CsHg4P2As (P4/mmm)

This crystal was built from CsMg4P2As (P4/mmm) by replacing Mg by Hg.

We optimised the atoms and lattice with plane-wave r2SCAN in our DFT code, keeping the symmetry. For comparison we relaxed it with PBEsol (our DFT code) and the machine-learned potential SevenNet-0+D3(BJ).

Computing times, on virtual CPUs of a shared AMD EPYC server
Method | k-points | One run
r2SCAN (our DFT code) | 6×6×3 | 43 s on 1 CPU
r2SCAN (VASP) | 6×6×3 | not given
PBEsol (our DFT code) | 6×6×3 | 23 s on 1 CPU
SCAN (GPAW) | 6×6×3 | not given
SevenNet-0+D3(BJ) | n/a | under 1 s on 1 CPU
One run is the wall time to compute the 8-atom cell from scratch, at fixed geometry with those k-points, plus any analysis of its bands, orbitals and charges, which differs between methods.

A machine-learned potential finds that this structure, once disturbed, distorts and gains at least 110 meV per atom. The formation energy's elemental references include orthorhombic P.

Tetragonal, P4/mmm (No. 123), with a = 4.641 Å, c = 10.201 Å
Hg 4i (0, 1/2, 0.3299)
P 2h (1/2, 1/2, 0.2056)
As 1b (0, 0, 1/2)
Cs 1a (0, 0, 0)

Formation energy (eV/atom): r2SCAN gives 0.039, PBEsol gives 0.035, SevenNet-0+D3(BJ) gives 0.066
Volume per atom (Å³): r2SCAN gives 27.46, PBEsol gives 26.05, SevenNet-0+D3(BJ) gives 27.12
Bulk modulus (GPa): PBEsol gives 27, SevenNet-0+D3(BJ) gives 26
Shear modulus (GPa): PBEsol gives 7, SevenNet-0+D3(BJ) gives 4
Debye temperature from elasticity (K): PBEsol gives 101, SevenNet-0+D3(BJ) gives 81

It has no band gap in r2SCAN. Local-orbital optB88-vdW in the program SIESTA disagrees on the formation energy, giving −0.096 eV/atom. The hybrid r2SCANh in our DFT code has no result, as its electronic state failed the program's own checks. The hybrid HSE06 in the program VASP has no result, as it failed a test of convergence.

At 0 K, r2SCAN finds it unstable, with imaginary vibration at the zone centre (down to 35i cm⁻¹), though local-orbital optB88-vdW in the program SIESTA finds no imaginary vibration at the zone centre. In r2SCAN it is unstable against its elements.